Monoclinic Si2HCl5 from first principles

Si2HCl5 was derived from C2HCl5 (P21/c) by replacing C by Si.

How was it computed?
The geometry is from HSE06+D3 (VASP, 520 eV cutoff) under symmetry constraints. Values from r2SCAN+D3(BJ) (our DFT code) follow a separate relaxation.

Computing times, on virtual CPUs of a shared AMD EPYC server
Method | k-points | One run
HSE06+D3 (VASP) | 2×2×2 | not given
r2SCAN+D3(BJ) (our DFT code) | 3×2×2 | 57 s on 2 CPUs
r2SCAN (VASP) | 3×2×2 | not given
DD-RSH-CAM (our DFT code) | 2×1×1 | 48 s on 2 CPUs
One run is the wall time to compute the 32-atom cell from scratch, at fixed geometry with those k-points, plus any analysis of its bands, orbitals and charges, which differs between methods. One run of DD-RSH-CAM (our DFT code) leaves out the run for its permittivity. Semilocal runs correct the energies, forces and stresses of HSE06+D3 (VASP) for a coarse k-mesh, and a single run's time leaves them out.

An atom moved by 1.0 Å as the cell relaxed, so its bonds may not be those that it was built with. HSE06+D3 (VASP): In tests on layered crystals, this functional mostly had a layer's own lattice within 1%, but put the layers 2 to 3% too far apart. The HSE06+D3 k-mesh is coarse, which can put its gap about 0.1 eV off.

Where are the atoms?
data_Si2HCl5
_symmetry_space_group_name_H-M 'P21/c'
_symmetry_Int_Tables_number 14
_cell_length_a 7.435
_cell_length_b 12.726
_cell_length_c 10.154
_cell_angle_alpha 90
_cell_angle_beta 107.66
_cell_angle_gamma 90
loop_
_atom_site_label
_atom_site_fract_x
_atom_site_fract_y
_atom_site_fract_z
H1 0.4448 0.2014 0.101
Si1 0.1486 0.1654 0.2742
Si2 0.4319 0.1422 0.2225
Cl1 0.0981 0.3202 0.2979
Cl2 0.17 0.0889 0.4538
Cl3 0.0711 0.6051 0.3786
Cl4 0.3563 0.6898 0.1085
Cl5 0.5432 0.4858 0.3109

What does the calculation predict?
Property | Method and value
Band gap (eV) | HSE06+D3 gives 6.14, r2SCAN+D3(BJ) gives 5.26
Formation energy (eV/atom) | r2SCAN+D3(BJ) gives −1.136
Volume per atom (Å³) | HSE06+D3 gives 28.61, r2SCAN+D3(BJ) gives 26.13
Harmonic-mean hole mass (m_e) | r2SCAN+D3(BJ) gives 2.90

In HSE06+D3 the gap is nearly direct; the conduction edge is mainly Cl p and Si p. The hybrid DD-RSH-CAM in our DFT code disagrees on the band gap, giving 8.47 eV.

What is known of its stability?
At 0 K, rVV10 in our DFT code finds no imaginary vibration at the zone centre, though the machine-learned potential PET-OMAD-S+D3(BJ) finds almost no stiffness against one strain.